Crystal record: Ga2STe2 (C2/m)

This crystal was built from In2STe2 (C2/m) by replacing In by Ga.

Method
Structure relaxed by r2SCAN+D3(BJ) in the program VASP. Also run on that structure: the hybrid HSE06+D3(BJ) (VASP). Relaxed separately: rev-vdW-DF2 (VASP).

Computing times, on virtual CPUs of a shared Intel Xeon server
Method | k-points | One run
r2SCAN+D3(BJ) (VASP) | 8×8×8 | 5.8 min on 16 CPUs
rev-vdW-DF2 (VASP) | 8×8×8 | 6.5 min on 16 CPUs
HSE06+D3(BJ) (VASP) | 4×4×4 | 50 min on 16 CPUs
One run is the wall time to compute the 10-atom cell from scratch, at fixed geometry with those k-points, plus any analysis of its bands, orbitals and charges, which differs between methods.

Spin-orbit coupling is left out of the properties listed below, though the crystal holds Te. The formation energy's elemental references include the S8 molecule.

Properties
Property | Method and value
Band gap (eV) | r2SCAN+D3(BJ) gives 1.13, HSE06+D3(BJ) gives 1.60, rev-vdW-DF2 gives 0.73
Formation energy (eV/atom) | r2SCAN+D3(BJ) gives −0.503, rev-vdW-DF2 gives −0.404
Volume per atom (Å³) | r2SCAN+D3(BJ) gives 30.17, rev-vdW-DF2 gives 30.42
Harmonic-mean electron mass (m_e) | r2SCAN+D3(BJ) gives 0.296
Harmonic-mean hole mass (m_e) | r2SCAN+D3(BJ) gives 0.40

In r2SCAN+D3(BJ) the gap is nearly direct; the valence edge is mainly Te p and S p; the conduction edge is mainly Ga s and Te p.

Structure
Monoclinic, C2/m (No. 12), with a = 15.155 Å, b = 4.057 Å, c = 11.160 Å, β = 118.4°
S 4i (0.0955, 0, 0.1564)
Ga 4i (0.1704, 0, 0.0275), 4i (0.2219, 0, 0.3646)
Te 4i (0.1490, 0, 0.5426), 4i (0.3722, 0, 0.1462)

Ga has 1 S at 2.20 to 2.22 and 3 Te at 2.66 to 2.69 Å.